Computed properties of NaLiCu2Br4 (I222)

NaLiCu2Br4 was built from KLiCu2Br4 (I222) by replacing K by Na.

Method
We optimised the atoms and lattice with plane-wave HSE06 in our DFT code, keeping the symmetry. We then ran MS2 (GPAW) on the result. For comparison we relaxed it with r2SCAN (our DFT code).

Computing times, on virtual CPUs of a shared AMD EPYC server
Method | k-points | One run
HSE06 (our DFT code) | 5×5×5 | 58 s on 4 CPUs
r2SCAN (our DFT code) | 5×5×5 | 68 s on 1 CPU
MS2 (GPAW) | 5×5×5 | not given
HSEsol (our DFT code) | 3×3×3 | 70 s on 1 CPU
One run is the wall time to compute the 8-atom cell from scratch, at fixed geometry with those k-points, plus any analysis of its bands, orbitals and charges, which differs between methods. Semilocal runs correct the energies, forces and stresses of HSEsol (our DFT code) for a coarse k-mesh, and a single run's time leaves them out.

The formation energy's elemental references include the Br2 molecule.

Structure
The crystal is orthorhombic (I222). Its primitive cell in fractional coordinates:
a, b, c = 6.756, 6.756, 6.756 Å; α, β, γ = 119.23°, 97.08°, 112.86°
Li 0.5 0.5 0
Na 0 0 0
Cu 0.6902 0.1902 0.5
Cu 0.3098 0.8098 0.5
Br 0.4306 0.5141 0.368
Br 0.1461 0.0627 0.632
Br 0.5694 0.9373 0.0835
Br 0.8539 0.4859 0.9165

Properties
Property | Method and value
Band gap (eV) | HSE06 gives 3.64, r2SCAN gives 2.27, MS2 gives 2.40
Formation energy (eV/atom) | HSE06 gives −1.095, r2SCAN gives −1.093
Volume per atom (Å³) | HSE06 gives 28.55, r2SCAN gives 25.93
Harmonic-mean electron mass (m_e) | r2SCAN gives 0.623
Harmonic-mean hole mass (m_e) | r2SCAN gives 1.31
Highest TO phonon at Γ (cm⁻¹) | HSE06 gives 312, r2SCAN gives 314

In HSE06 the gap is indirect. LDA in the program GPAW disagrees on the harmonic-mean hole mass, giving 1.73 m_e. PBEsol in our DFT code disagrees on the harmonic-mean hole mass, giving 0.95 m_e. Local-orbital vdW-DF-C09 in the program SIESTA has no result, as it relaxes the crystal to another structure. MS-PBEl in the program VASP has no result, as its relaxation didn't settle in 14 steps.

Stability
At 0 K, HSE06 finds no imaginary vibration at the zone centre, though PBEsol in our DFT code finds a vibration that is very soft or unstable.